Relaxed structures: Y4Sb3Bi

In Y4Sb3Bi, one Bi atom in 4 was replaced by As, Se or Te. All runs used one cell of 32 atoms, in which the atoms and the lattice relaxed.

Y4Sb3Bi (Pm-3m), relaxed in r2SCAN+D3(BJ)-ATM:
{"group": "Pm-3m", "cell": {"a": 6.211}, "sites": [["Bi", "1b", 0.5, 0.5, 0.5], ["Sb", "3d", 0, 0, 0.5], ["Y", "1a", 0, 0, 0], ["Y", "3c", 0, 0.5, 0.5]]}

As substituting for Bi in Y4Sb3Bi (Pm-3m), 1 in 4, relaxed in r2SCAN:
{"group": "Im-3m", "cell": {"a": 12.418}, "sites": [["As", "2a", 0, 0, 0], ["Bi", "6b", 0, 0, 0.5], ["Sb", "24h", 0, 0.2495, 0.2495], ["Y", "8c", 0.25, 0.25, 0.25], ["Y", "12d", 0, 0.25, 0.5], ["Y", "12e", 0, 0, 0.2408]]}

As substituting for Bi in Y4Sb3Bi (Pm-3m), 1 in 4, relaxed in PBEsol:
{"group": "Im-3m", "cell": {"a": 12.234}, "sites": [["As", "2a", 0, 0, 0], ["Bi", "6b", 0, 0, 0.5], ["Sb", "24h", 0, 0.2496, 0.2496], ["Y", "8c", 0.25, 0.25, 0.25], ["Y", "12d", 0, 0.25, 0.5], ["Y", "12e", 0, 0, 0.2402]]}

As substituting for Bi in Y4Sb3Bi (Pm-3m), 1 in 4, relaxed in r2SCAN+D3(BJ)-ATM:
{"group": "Im-3m", "cell": {"a": 12.362}, "sites": [["As", "2a", 0, 0, 0], ["Bi", "6b", 0, 0, 0.5], ["Sb", "24h", 0, 0.2495, 0.2495], ["Y", "8c", 0.25, 0.25, 0.25], ["Y", "12d", 0, 0.25, 0.5], ["Y", "12e", 0, 0, 0.2408]]}

Se substituting for Bi in Y4Sb3Bi (Pm-3m), 1 in 4, relaxed in r2SCAN:
{"group": "Im-3m", "cell": {"a": 12.409}, "sites": [["Bi", "6b", 0, 0, 0.5], ["Sb", "24h", 0, 0.2491, 0.2491], ["Se", "2a", 0, 0, 0], ["Y", "8c", 0.25, 0.25, 0.25], ["Y", "12d", 0, 0.25, 0.5], ["Y", "12e", 0, 0, 0.2459]]}

Se substituting for Bi in Y4Sb3Bi (Pm-3m), 1 in 4, relaxed in PBEsol:
{"group": "Im-3m", "cell": {"a": 12.232}, "sites": [["Bi", "6b", 0, 0, 0.5], ["Sb", "24h", 0, 0.2493, 0.2493], ["Se", "2a", 0, 0, 0], ["Y", "8c", 0.25, 0.25, 0.25], ["Y", "12d", 0, 0.25, 0.5], ["Y", "12e", 0, 0, 0.2446]]}

Se substituting for Bi in Y4Sb3Bi (Pm-3m), 1 in 4, relaxed in r2SCAN+D3(BJ)-ATM:
{"group": "Im-3m", "cell": {"a": 12.353}, "sites": [["Bi", "6b", 0, 0, 0.5], ["Sb", "24h", 0, 0.2491, 0.2491], ["Se", "2a", 0, 0, 0], ["Y", "8c", 0.25, 0.25, 0.25], ["Y", "12d", 0, 0.25, 0.5], ["Y", "12e", 0, 0, 0.2457]]}

Te substituting for Bi in Y4Sb3Bi (Pm-3m), 1 in 4, relaxed in r2SCAN:
{"group": "Im-3m", "cell": {"a": 12.454}, "sites": [["Bi", "6b", 0, 0, 0.5], ["Sb", "24h", 0, 0.2494, 0.2494], ["Te", "2a", 0, 0, 0], ["Y", "8c", 0.25, 0.25, 0.25], ["Y", "12d", 0, 0.25, 0.5], ["Y", "12e", 0, 0, 0.2518]]}

Te substituting for Bi in Y4Sb3Bi (Pm-3m), 1 in 4, relaxed in PBEsol:
{"group": "Im-3m", "cell": {"a": 12.277}, "sites": [["Bi", "6b", 0, 0, 0.5], ["Sb", "24h", 0, 0.2495, 0.2495], ["Te", "2a", 0, 0, 0], ["Y", "8c", 0.25, 0.25, 0.25], ["Y", "12d", 0, 0.25, 0.5], ["Y", "12e", 0, 0, 0.2508]]}

Te substituting for Bi in Y4Sb3Bi (Pm-3m), 1 in 4, relaxed in r2SCAN+D3(BJ)-ATM:
{"group": "Im-3m", "cell": {"a": 12.398}, "sites": [["Bi", "6b", 0, 0, 0.5], ["Sb", "24h", 0, 0.2494, 0.2494], ["Te", "2a", 0, 0, 0], ["Y", "8c", 0.25, 0.25, 0.25], ["Y", "12d", 0, 0.25, 0.5], ["Y", "12e", 0, 0, 0.2517]]}
